Relaxed structures: BaScAgSe3

In BaScAgSe3, a fraction x of the Se atoms was replaced by Te. Every composition used one cell of 12 atoms with 6 of these sites, and the atoms and the lattice relaxed.

BaScAgSe3 (Cmcm), relaxed in r2SCAN (our DFT code):
{"group": "Cmcm", "cell": {"a": 4.17, "b": 14.077, "c": 10.462}, "sites": [["Ag", "4c", 0, 0.4654, 0.75], ["Ba", "4c", 0, 0.2488, 0.25], ["Sc", "4a", 0, 0, 0], ["Se", "4c", 0, 0.0756, 0.75], ["Se", "8f", 0, 0.369, 0.541]]}

BaScAgSe3 (Cmcm), relaxed in SG4 (VASP):
{"group": "Cmcm", "cell": {"a": 4.109, "b": 13.832, "c": 10.255}, "sites": [["Ag", "4c", 0, 0.4671, 0.75], ["Ba", "4c", 0, 0.2464, 0.25], ["Sc", "4a", 0, 0, 0], ["Se", "4c", 0, 0.0782, 0.75], ["Se", "8f", 0, 0.3669, 0.5405]]}

BaScAgSe3 (Cmcm), relaxed in r2SCAN+D3(BJ)-ATM (our DFT code):
{"group": "Cmcm", "cell": {"a": 4.15, "b": 13.991, "c": 10.402}, "sites": [["Ag", "4c", 0, 0.4653, 0.75], ["Ba", "4c", 0, 0.2484, 0.25], ["Sc", "4a", 0, 0, 0], ["Se", "4c", 0, 0.076, 0.75], ["Se", "8f", 0, 0.3682, 0.5406]]}

BaScAgTeSe2 (Cmc21), relaxed in PBEsol (our DFT code):
{"group": "Cmc2_1", "cell": {"a": 4.198, "b": 14.113, "c": 10.522}, "sites": [["Ag", "4a", 0, 0.4691, 0.7448], ["Ba", "4a", 0, 0.2514, 0.2497], ["Sc", "4a", 0, 0.0114, 0.9975], ["Se", "4a", 0, 0.0759, 0.754], ["Se", "4a", 0, 0.3658, 0.5438], ["Te", "4a", 0, 0.3646, 0.9603]]}

BaScAgTeSe2 (Cmc21), relaxed in SG4 (VASP):
{"group": "Cmc2_1", "cell": {"a": 4.196, "b": 14.071, "c": 10.487}, "sites": [["Ag", "4a", 0, 0.4692, 0.7448], ["Ba", "4a", 0, 0.2507, 0.2497], ["Sc", "4a", 0, 0.0111, 0.9985], ["Se", "4a", 0, 0.0762, 0.753], ["Se", "4a", 0, 0.3651, 0.5431], ["Te", "4a", 0, 0.3641, 0.9609]]}

BaScAgTeSe2 (Cmc21), relaxed in r2SCAN+D3(BJ)-ATM (our DFT code):
{"group": "Cmc2_1", "cell": {"a": 4.235, "b": 14.277, "c": 10.684}, "sites": [["Ag", "4a", 0, 0.4687, 0.7448], ["Ba", "4a", 0, 0.2517, 0.25], ["Sc", "4a", 0, 0.0127, 0.9942], ["Se", "4a", 0, 0.0759, 0.756], ["Se", "4a", 0, 0.3669, 0.5446], ["Te", "4a", 0, 0.3665, 0.9603]]}

BaScAgTe2Se (Cmcm), relaxed in PBEsol (our DFT code):
{"group": "Cmcm", "cell": {"a": 4.298, "b": 14.405, "c": 10.638}, "sites": [["Ag", "4c", 0, 0.4723, 0.75], ["Ba", "4c", 0, 0.2569, 0.25], ["Sc", "4a", 0, 0, 0], ["Se", "4c", 0, 0.0731, 0.75], ["Te", "8f", 0, 0.3622, 0.543]]}

BaScAgTe2Se (Cmcm), relaxed in SG4 (VASP):
{"group": "Cmcm", "cell": {"a": 4.294, "b": 14.344, "c": 10.612}, "sites": [["Ag", "4c", 0, 0.4723, 0.75], ["Ba", "4c", 0, 0.2558, 0.25], ["Sc", "4a", 0, 0, 0], ["Se", "4c", 0, 0.0737, 0.75], ["Te", "8f", 0, 0.3615, 0.5423]]}

BaScAgTe2Se (Cmcm), relaxed in r2SCAN+D3(BJ)-ATM (our DFT code):
{"group": "Cmcm", "cell": {"a": 4.349, "b": 14.592, "c": 10.77}, "sites": [["Ag", "4c", 0, 0.472, 0.75], ["Ba", "4c", 0, 0.2578, 0.25], ["Sc", "4a", 0, 0, 0], ["Se", "4c", 0, 0.0721, 0.75], ["Te", "8f", 0, 0.3638, 0.5432]]}

Ba2Sc2Ag2Te5Se (Amm2), relaxed in PBEsol (our DFT code):
{"group": "Amm2", "cell": {"a": 10.82, "b": 4.338, "c": 14.492}, "sites": [["Ag", "2a", 0, 0, 0.5278], ["Ag", "2b", 0.5, 0, 0.4642], ["Ba", "2a", 0, 0, 0.2543], ["Ba", "2b", 0.5, 0, 0.7566], ["Sc", "4c", 0.2384, 0, 0.9984], ["Se", "2a", 0, 0, 0.9259], ["Te", "2b", 0.5, 0, 0.0761], ["Te", "4c", 0.2049, 0, 0.6364], ["Te", "4c", 0.2881, 0, 0.3627]]}

Ba2Sc2Ag2Te5Se (Amm2), relaxed in SG4 (VASP):
{"group": "Amm2", "cell": {"a": 10.789, "b": 4.333, "c": 14.431}, "sites": [["Ag", "2a", 0, 0, 0.5279], ["Ag", "2b", 0.5, 0, 0.4645], ["Ba", "2a", 0, 0, 0.2531], ["Ba", "2b", 0.5, 0, 0.7575], ["Sc", "4c", 0.2386, 0, 0.9984], ["Se", "2a", 0, 0, 0.9252], ["Te", "2b", 0.5, 0, 0.0769], ["Te", "4c", 0.2059, 0, 0.6371], ["Te", "4c", 0.2876, 0, 0.362]]}

Ba2Sc2Ag2Te5Se (Amm2), relaxed in r2SCAN+D3(BJ)-ATM (our DFT code):
{"group": "Amm2", "cell": {"a": 10.959, "b": 4.388, "c": 14.682}, "sites": [["Ag", "2a", 0, 0, 0.5281], ["Ag", "2b", 0.5, 0, 0.4638], ["Ba", "2a", 0, 0, 0.2553], ["Ba", "2b", 0.5, 0, 0.7551], ["Sc", "4c", 0.2385, 0, 0.9985], ["Se", "2a", 0, 0, 0.9269], ["Te", "2b", 0.5, 0, 0.0749], ["Te", "4c", 0.2041, 0, 0.6351], ["Te", "4c", 0.2883, 0, 0.3642]]}

BaScAgTe3 (Cmcm), relaxed in SG4 (VASP):
{"group": "Cmcm", "cell": {"a": 4.36, "b": 14.56, "c": 10.966}, "sites": [["Ag", "4c", 0, 0.4657, 0.75], ["Ba", "4c", 0, 0.2402, 0.25], ["Sc", "4a", 0, 0, 0], ["Te", "4c", 0, 0.0788, 0.75], ["Te", "8f", 0, 0.3636, 0.5405]]}

BaScAgTe3 (Cmcm), relaxed in r2SCAN+D3(BJ)-ATM (our DFT code):
{"group": "Cmcm", "cell": {"a": 4.416, "b": 14.805, "c": 11.153}, "sites": [["Ag", "4c", 0, 0.465, 0.75], ["Ba", "4c", 0, 0.2426, 0.25], ["Sc", "4a", 0, 0, 0], ["Te", "4c", 0, 0.0769, 0.75], ["Te", "8f", 0, 0.3656, 0.5421]]}
